Relaxed structures: Cu2ZnSnSe4

In Cu2ZnSnSe4, one Sn atom in 4 was replaced by B, Y or Er. All runs used one cell of 32 atoms, in which the atoms and the lattice relaxed.

B substituting for Sn in Cu2ZnSnSe4 (I-42m), 1 in 4, relaxed in r2SCAN:
{"group": "I-4m2", "cell": {"a": 7.894, "c": 22.617}, "sites": [["B", "2b", 0, 0, 0.5], ["Cu", "16j", 0.2356, 0.2419, 0.62], ["Se", "8i", 0, 0.2205, 0.5543], ["Se", "8i", 0, 0.2346, 0.3156], ["Se", "8i", 0, 0.2491, 0.8225], ["Se", "8i", 0, 0.2597, 0.068], ["Sn", "2a", 0, 0, 0], ["Sn", "2c", 0, 0.5, 0.25], ["Sn", "2d", 0, 0.5, 0.75], ["Zn", "4e", 0, 0, 0.2434], ["Zn", "4f", 0, 0.5, 0.5011]]}

B substituting for Sn in Cu2ZnSnSe4 (I-42m), 1 in 4, relaxed in PBEsol:
{"group": "I-4m2", "cell": {"a": 7.85, "c": 22.395}, "sites": [["B", "2b", 0, 0, 0.5], ["Cu", "16j", 0.2359, 0.2419, 0.6201], ["Se", "8i", 0, 0.2204, 0.5546], ["Se", "8i", 0, 0.2326, 0.3163], ["Se", "8i", 0, 0.2482, 0.8238], ["Se", "8i", 0, 0.2617, 0.0689], ["Sn", "2a", 0, 0, 0], ["Sn", "2c", 0, 0.5, 0.25], ["Sn", "2d", 0, 0.5, 0.75], ["Zn", "4e", 0, 0, 0.2429], ["Zn", "4f", 0, 0.5, 0.5013]]}

Y substituting for Sn in Cu2ZnSnSe4 (I-42m), 1 in 4, relaxed in r2SCAN:
{"group": "I-4m2", "cell": {"a": 8.079, "c": 22.888}, "sites": [["Cu", "16j", 0.2463, 0.2466, 0.8746], ["Se", "8i", 0, 0.2361, 0.8145], ["Se", "8i", 0, 0.2449, 0.3187], ["Se", "8i", 0, 0.26, 0.0663], ["Se", "8i", 0, 0.2678, 0.571], ["Sn", "2a", 0, 0, 0], ["Sn", "2c", 0, 0.5, 0.25], ["Sn", "2d", 0, 0.5, 0.75], ["Y", "2b", 0, 0, 0.5], ["Zn", "4e", 0, 0, 0.2537], ["Zn", "4f", 0, 0.5, 0.5041]]}

Y substituting for Sn in Cu2ZnSnSe4 (I-42m), 1 in 4, relaxed in PBEsol:
{"group": "I-4m2", "cell": {"a": 8.027, "c": 22.684}, "sites": [["Cu", "16j", 0.2465, 0.2469, 0.8746], ["Se", "8i", 0, 0.2346, 0.8156], ["Se", "8i", 0, 0.2429, 0.3196], ["Se", "8i", 0, 0.2618, 0.0674], ["Se", "8i", 0, 0.2685, 0.5713], ["Sn", "2a", 0, 0, 0], ["Sn", "2c", 0, 0.5, 0.25], ["Sn", "2d", 0, 0.5, 0.75], ["Y", "2b", 0, 0, 0.5], ["Zn", "4e", 0, 0, 0.2536], ["Zn", "4f", 0, 0.5, 0.5033]]}
